Relaxed structures from a DFT study of Nb on La's site in La2O3 (P-3m1)

They can include metastable forms and reference structures, such as a clean host or a free molecule. Learned potentials proposed many of the starting structures, and made any amorphous part.

A periodic cell (La23NbO36, charge -2), relaxed in DD-RSH-CAM:
60
Lattice="7.8705 0 -6.1266 -3.9353 6.8161 -6.1266 3.9353 6.8161 6.1266" pbc="T T T"
O 1.898 5.798 -8.442
O 5.937 5.761 -8.371
O 3.982 8.984 -8.11
La 3.909 4.59 -7.68
La 1.969 7.991 -7.636
La 5.993 7.968 -7.597
O 5.422 3.493 -6.319
O 1.956 3.53 -6.199
O 3.846 6.749 -6.147
O -0.088 6.895 -6.097
O 1.951 10.131 -6.134
O 5.99 10.209 -6.144
O 7.928 3.97 -5.264
La 4.024 2.327 -4.688
La -2.002 5.732 -4.659
La 3.93 9.073 -4.657
La 6.008 12.564 -4.693
La 6.004 5.557 -4.581
La 1.993 5.67 -4.595
La 7.862 9.037 -4.624
La -0.001 9.135 -4.635
Nb 7.942 2.515 -4.063
O 3.976 11.374 -4.084
O 6.283 1.424 -4.023
O -0.02 4.564 -4.015
O 2.005 7.928 -3.958
O 5.847 7.881 -4.036
O -2.214 8.206 -3.958
O 7.89 11.358 -3.978
O 3.947 4.581 -3.923
O 4.009 2.174 -2.337
O 3.963 9.121 -2.25
O 7.823 9.079 -2.286
O 2.054 12.538 -2.274
O -0.002 2.29 -2.18
O 9.889 5.704 -2.169
O 0.051 9.043 -2.203
O 1.941 5.652 -2.145
O 5.976 5.674 -2.091
La 5.908 7.934 -1.613
La 9.798 7.983 -1.579
La 0.055 11.374 -1.569
La 3.956 11.378 -1.615
La 2.015 1.203 -1.532
La -0.04 4.549 -1.507
La 3.981 4.49 -1.537
La 7.951 4.514 -1.493
La 2.008 7.922 -1.534
O 2.532 3.264 -0.193
O 0.007 6.89 -0.068
O 3.998 6.908 -0.099
O 2.027 10.258 -0.055
O 0.081 13.268 -0.092
O 8.068 6.974 0.052
La 1.899 5.611 1.547
La 5.93 5.743 1.486
La 3.943 9.12 1.482
O 3.99 4.615 2.131
O 2.014 7.94 2.111
O 5.908 8.003 2.091

A periodic cell (La23NbO36, net moment 2 μB), relaxed in HSE06:
60
Lattice="7.8705 0 -6.1266 -3.9353 6.8161 -6.1266 3.9353 6.8161 6.1266" pbc="T T T"
O 5.917 5.73 -8.369
O 1.909 5.741 -8.346
O 3.933 9.056 -8.295
La 3.925 4.571 -7.674
La 5.858 7.947 -7.618
La 1.955 7.984 -7.632
O 5.625 3.571 -6.277
O 3.936 6.819 -6.18
O 5.844 10.186 -6.17
O 1.973 3.461 -6.134
O 7.883 6.676 -6.057
O -0.006 6.898 -6.061
O 2.005 10.211 -6.15
O 7.852 0.407 -5.863
La 3.917 2.324 -4.628
La 5.942 5.58 -4.636
La -1.972 5.745 -4.614
La 1.962 5.697 -4.603
La 0.006 9.108 -4.614
La 3.952 9.098 -4.598
La 7.881 9.055 -4.614
La 5.875 12.577 -4.597
Nb 7.871 2.021 -4.365
O 7.912 4.139 -4.097
O 7.849 11.384 -4.07
O 5.982 1.262 -4.004
O -0.026 4.563 -3.982
O 5.906 7.911 -3.998
O -2.049 8.065 -3.986
O 3.931 4.584 -3.94
O 1.99 7.979 -3.942
O 3.91 11.391 -3.933
O -0.021 2.321 -2.178
O 3.952 2.265 -2.214
O 1.939 5.701 -2.189
O 6.03 5.661 -2.234
O 3.966 9.092 -2.164
O 7.859 9.086 -2.234
O 9.836 5.681 -2.117
O -0.006 9.053 -2.135
O 1.923 12.556 -2.044
La 5.931 7.922 -1.554
La 7.893 4.466 -1.515
La -0.016 4.567 -1.494
La 3.955 4.561 -1.515
La 2.001 7.943 -1.517
La 9.839 8.023 -1.475
La 0 11.284 -1.502
La 3.923 11.369 -1.505
La 1.963 1.251 -1.444
O 2.294 3.528 -0.094
O 3.99 6.766 -0.021
O 1.966 10.183 -0.04
O 7.873 6.894 0.066
La 1.961 5.59 1.53
La 3.918 9.104 1.524
La 5.893 5.743 1.572
O 1.975 7.91 2.157
O 5.878 7.992 2.199
O 3.966 4.543 2.254

A periodic cell (La23NbO36, charge +2), relaxed in HSE06:
60
Lattice="7.8705 0 -6.1266 -3.9353 6.8161 -6.1266 3.9353 6.8161 6.1266" pbc="T T T"
O 5.916 5.699 -8.391
O 3.94 9.024 -8.385
O 1.873 5.74 -8.307
La 3.908 4.544 -7.687
La 1.937 7.971 -7.55
La 5.876 7.876 -7.534
O 5.581 3.478 -6.316
O 3.986 6.792 -6.158
O 2.053 10.16 -6.161
O 5.78 10.188 -6.151
O 2.031 3.421 -6.122
O 7.825 6.657 -6.087
O -0.059 6.927 -6.033
O 7.875 0.83 -5.829
La 3.924 2.324 -4.671
La 5.908 5.589 -4.66
La -1.928 5.67 -4.629
La 1.974 5.654 -4.586
La -0.01 9.065 -4.606
La 7.878 9.056 -4.635
La 3.934 9.062 -4.544
La 5.79 12.521 -4.54
O 7.905 3.894 -4.419
Nb 7.879 2.017 -4.28
O 7.82 11.431 -4.129
O -0.028 4.547 -4.012
O 5.898 7.89 -3.996
O 6.132 1.284 -3.921
O 3.946 4.566 -3.946
O 1.978 7.936 -3.929
O -2.185 8.082 -3.9
O 3.887 11.356 -3.882
O 4.007 2.227 -2.267
O 6.095 5.618 -2.265
O 7.844 9.072 -2.279
O -0.025 2.304 -2.248
O 1.94 5.644 -2.171
O 9.818 5.636 -2.175
O -0.034 8.999 -2.119
O 3.958 9.044 -2.101
O 1.874 12.549 -2.009
La 5.945 7.898 -1.578
La 1.993 1.272 -1.497
La -0.032 4.527 -1.505
La 3.983 4.515 -1.528
La 1.975 7.885 -1.513
La 9.825 8.025 -1.545
La -0.019 11.221 -1.519
La 3.884 11.343 -1.473
La 7.914 4.479 -1.392
O 2.372 3.41 -0.108
O 1.947 10.214 -0.015
O 3.941 6.651 0.051
O 7.962 6.802 0.073
La 2.04 5.604 1.48
La 3.934 9.071 1.49
La 5.863 5.719 1.605
O 1.964 7.89 2.105
O 5.905 7.966 2.154
O 3.968 4.489 2.258

A periodic cell (La23NbO36, charge +2), relaxed in DD-RSH-CAM:
60
Lattice="7.8705 0 -6.1266 -3.9353 6.8161 -6.1266 3.9353 6.8161 6.1266" pbc="T T T"
O 5.916 5.698 -8.394
O 3.941 9.032 -8.391
O 1.865 5.742 -8.303
La 3.905 4.542 -7.689
La 1.94 7.978 -7.559
La 5.869 7.877 -7.541
O 5.555 3.489 -6.316
O 3.994 6.796 -6.161
O 2.064 10.152 -6.163
O 2.032 3.425 -6.121
O 7.817 6.65 -6.085
O 5.775 10.187 -6.149
O -0.067 6.935 -6.027
O 7.879 0.867 -5.827
La 3.923 2.328 -4.669
La 5.906 5.59 -4.659
La -1.928 5.668 -4.623
La 1.974 5.653 -4.579
La -0.011 9.06 -4.605
La 7.878 9.055 -4.631
La 3.932 9.06 -4.54
La 5.784 12.519 -4.525
O 7.906 3.873 -4.448
Nb 7.88 2.015 -4.277
O 7.817 11.431 -4.128
O -0.029 4.549 -4.011
O 5.897 7.892 -3.992
O 6.143 1.283 -3.921
O 3.942 4.569 -3.943
O 1.98 7.933 -3.926
O -2.194 8.082 -3.898
O 3.883 11.354 -3.876
O 4.009 2.227 -2.274
O 6.102 5.62 -2.269
O 7.845 9.069 -2.282
O -0.027 2.308 -2.248
O 1.937 5.643 -2.169
O 9.821 5.633 -2.18
O -0.034 8.994 -2.121
O 3.958 9.04 -2.1
O 1.872 12.551 -2.007
La 5.946 7.897 -1.588
La 9.824 8.025 -1.552
La 1.997 1.277 -1.5
La -0.039 4.534 -1.511
La 3.985 4.515 -1.531
La 1.974 7.885 -1.521
La -0.019 11.212 -1.527
La 3.881 11.34 -1.475
La 7.917 4.482 -1.383
O 2.406 3.409 -0.107
O 1.945 10.215 -0.015
O 3.937 6.639 0.058
O 7.972 6.793 0.074
La 2.049 5.6 1.482
La 3.934 9.074 1.499
La 5.861 5.722 1.617
O 1.966 7.89 2.106
O 5.903 7.967 2.155
O 3.974 4.487 2.262

A periodic cell (La23NbO36, charge +1, atomic moments summing to 0.7 μB), relaxed in r2SCAN:
60
Lattice="7.8705 0 -6.1266 -3.9353 6.8161 -6.1266 3.9353 6.8161 6.1266" pbc="T T T"
O 5.893 5.719 -8.368
O 1.915 5.825 -8.34
O 3.967 9.114 -8.321
La 3.912 4.564 -7.639
La 5.87 7.919 -7.57
La 2.014 8.026 -7.611
O 5.674 3.633 -6.235
O 2.045 10.179 -6.165
O 5.898 10.22 -6.198
O 2.012 3.478 -6.135
O 3.947 6.865 -6.135
O 7.798 6.727 -6.043
O -0.117 6.837 -6.047
La -2.017 5.623 -4.666
La 4.03 2.317 -4.6
La 1.925 5.628 -4.557
La 5.879 5.688 -4.617
La -0.043 8.993 -4.595
La 3.926 9.094 -4.579
La 7.866 9.084 -4.599
La 5.973 12.605 -4.628
Nb 8.128 2.434 -4.321
O 6.31 1.425 -4.113
O 7.786 4.332 -3.954
O -0.03 4.513 -3.959
O -2.23 7.981 -3.976
O 3.987 11.383 -3.997
O 3.931 4.575 -3.877
O 1.951 7.91 -3.931
O 5.878 7.96 -3.933
O 7.822 11.344 -3.94
O 9.786 5.665 -2.266
O 1.971 12.469 -2.26
O -0.015 2.236 -2.217
O -0.039 8.977 -2.222
O 7.886 9.065 -2.181
O 3.934 2.278 -2.113
O 5.96 5.695 -2.127
O 3.919 9.111 -2.138
O 1.941 5.593 -2.034
La -0.025 11.324 -1.564
La 1.906 1.074 -1.513
La -0.128 4.492 -1.479
La 4.027 4.597 -1.496
La 1.97 7.925 -1.492
La 9.856 7.933 -1.488
La 5.918 7.992 -1.501
La 3.946 11.395 -1.545
La 7.918 4.53 -1.425
O -0.001 13.326 -0.176
O 3.952 6.818 -0.038
O 1.899 10.226 -0.005
O 8.018 6.885 0.066
O 1.469 3.119 0.326
La 1.919 5.671 1.498
La 5.929 5.691 1.491
La 3.937 9.069 1.49
O 3.911 4.485 2.009
O 1.969 7.916 2.124
O 5.952 7.972 2.126

A periodic cell (La23NbO36, charge -1, atomic moments summing to 0.7 μB), relaxed in r2SCAN:
60
Lattice="7.8705 0 -6.1266 -3.9353 6.8161 -6.1266 3.9353 6.8161 6.1266" pbc="T T T"
O 3.888 9.06 -8.503
O 5.883 5.739 -8.379
O 1.951 5.695 -8.275
La 3.93 4.544 -7.655
La 1.941 7.97 -7.719
La 5.887 7.989 -7.659
O 5.626 3.648 -6.235
O 5.82 10.134 -6.224
O 1.921 3.431 -6.092
O -0.019 6.772 -6.066
O 7.796 6.822 -6.103
O 3.996 6.889 -6.139
O 2.062 10.172 -6.149
La -2.017 5.619 -4.667
La 3.91 2.326 -4.581
La 1.885 5.663 -4.589
La 5.837 5.678 -4.647
La 7.873 9.032 -4.593
La 0.05 9.11 -4.618
La 3.934 9.065 -4.619
La 5.929 12.542 -4.615
Nb 8.552 2.677 -4.314
O 7.837 4.485 -4.058
O -2.048 7.973 -4.11
O 5.666 1.061 -3.951
O 3.977 11.34 -3.959
O 7.845 11.299 -3.959
O -0.043 4.519 -3.919
O 3.876 4.591 -3.889
O 1.981 7.914 -3.934
O 5.893 7.936 -3.921
O 5.911 5.636 -2.182
O 9.803 5.738 -2.197
O 0.048 9.01 -2.206
O 7.867 9.043 -2.153
O 2.001 12.493 -2.173
O -0.038 2.261 -2.146
O 3.857 2.309 -2.056
O 1.905 5.646 -2.088
O 3.931 9.071 -2.149
La -0.04 11.334 -1.569
La 7.902 4.51 -1.514
La 3.928 4.577 -1.481
La 1.972 7.928 -1.487
La 5.911 7.92 -1.503
La 3.944 11.347 -1.514
La 1.885 1.109 -1.428
La -0.098 4.522 -1.436
La 9.842 7.953 -1.409
O -0.032 13.286 -0.147
O 3.948 6.803 -0.016
O 7.834 6.769 -0.048
O 1.957 10.201 0.031
O 1.868 3.379 0.128
La 2.033 5.673 1.537
La 5.992 5.72 1.523
La 3.925 9.091 1.531
O 4.048 4.581 2.102
O 1.972 7.948 2.184
O 5.888 7.971 2.204
